Computed properties of Hf2Mo2C3N (R3m)

This crystal was built from Hf2Zr2C3N (R3m; itself made from Hf4C3N by substitution) by replacing Zr by Mo.

Method
LDA: plane-wave DFT (VASP), gave the structure
PET-MAD-S 1.6: machine-learned potential, relaxed for itself

Computing times, on virtual CPUs of a shared server
Method | k-points | One run
LDA (VASP) | 13×13×13 | 4.6 min on 4 CPUs
LAK (VASP) | 13×13×13 | 4.1 min on 16 CPUs
PET-MAD-S 1.6 | n/a | under 1 s on 1 CPU
One run is the wall time to compute the 8-atom cell from scratch, at fixed geometry with those k-points, plus any analysis of its bands, orbitals and charges, which differs between methods.

A machine-learned potential finds that this structure, once disturbed, distorts and gains at least 22 meV per atom. The density of states is a broadened average over interpolated bands, and can be 20% or more from the value at the Fermi level itself. The formation energy's elemental references include diamond-cubic C.

Structure
The crystal is trigonal (R3m). Its primitive cell in POSCAR format:
Hf2Mo2C3N
1.0
-3.1247 0 0
1.5623 -2.7061 0
1.5623 0.902 10.2038
C N Mo Hf
3 1 2 2
Direct
0.5018 0.7509 0.2527
0.9959 0.4979 0.4938
0.5048 0.2524 0.7572
0.0008 0.0004 0.0013
0.2479 0.124 0.3719
0.2481 0.6241 0.8722
0.7503 0.8751 0.6254
0.7504 0.3752 0.1256

Stability
At 0 K, PET-MAD-S 1.6 finds it unstable, with imaginary vibration in a supercell of 32 atoms (down to 245i cm⁻¹).

Properties
Property | LDA | PET-MAD-S 1.6
Formation energy (eV/atom) | −0.770 | −0.721
Volume per atom (Å³) | 10.78 | 11.16
Bulk modulus (GPa) | n/a | 263
Density of states at E_F (states/eV per atom) | 0.33 | n/a

It has no band gap in LDA.